Trigonal YbGa2P2 from first principles

This crystal was built from YbZn2P2 (P-3m1) by replacing Zn by Ga.

Structure relaxed by PBEsol in our DFT code. Relaxed separately: the machine-learned potential MACE-MPA-0, r2SCAN (our DFT code) and mBEEF (VASP).

Computing times, on virtual CPUs of a shared AMD EPYC server
Method | k-points | One run
PBEsol (our DFT code) | 11×11×6 | 29 s on 1 CPU
r2SCAN (our DFT code) | 11×11×6 | 32 s on 1 CPU
mBEEF (VASP) | 11×11×6 | not given
MACE-MPA-0 | n/a | under 1 s on 1 CPU
One run is the wall time to compute the 5-atom cell from scratch, at fixed geometry with those k-points, plus any analysis of its bands, orbitals and charges, which differs between methods.

A machine-learned potential finds that this structure, once disturbed, distorts and gains at least 107 meV per atom. PBEsol: This metal's shear constants change too much with the k-mesh or smearing to give. The formation energy's elemental references include orthorhombic P. mBEEF: The 4f electrons are frozen in the core as in Yb2+, so there are no 4f levels or moments. mBEEF (VASP): With the Yb_2 pseudopotential, volumes can be far from those in all-electron runs with the same functional: YbO's is 5% smaller and YbF2's over 10% smaller, while YbS's is 4% larger. mBEEF is a meta-GGA that was fitted to molecules, solids and adsorption together. The density of states is a broadened average over interpolated bands, and can be 20% or more from the value at the Fermi level itself.

The crystal is trigonal (P-3m1). Its primitive cell in POSCAR format:
YbGa2P2
1.0
4.2961 0 0
-2.1481 3.7206 0
0 0 5.8834
P Ga Yb
2 2 1
Direct
0.3333 0.6667 0.7406
0.6667 0.3333 0.2594
0.3333 0.6667 0.331
0.6667 0.3333 0.669
0 0 0

At 0 K, PBEsol finds no imaginary vibration at the zone centre, though MACE-MPA-0 finds almost no stiffness against one strain.

Formation energy (eV/atom): PBEsol gives −0.546, MACE-MPA-0 gives −0.540, r2SCAN gives −0.584, mBEEF gives −0.538
Volume per atom (Å³): PBEsol gives 18.81, MACE-MPA-0 gives 20.37, r2SCAN gives 19.48, mBEEF gives 19.68
Bulk modulus (GPa): PBEsol gives 63
Density of states at E_F (states/eV per atom): PBEsol gives 0.37, r2SCAN gives 0.33, mBEEF gives 0.25
Highest phonon at Γ (cm⁻¹): PBEsol gives 317, MACE-MPA-0 gives 279, r2SCAN gives 326

It has no band gap in PBEsol.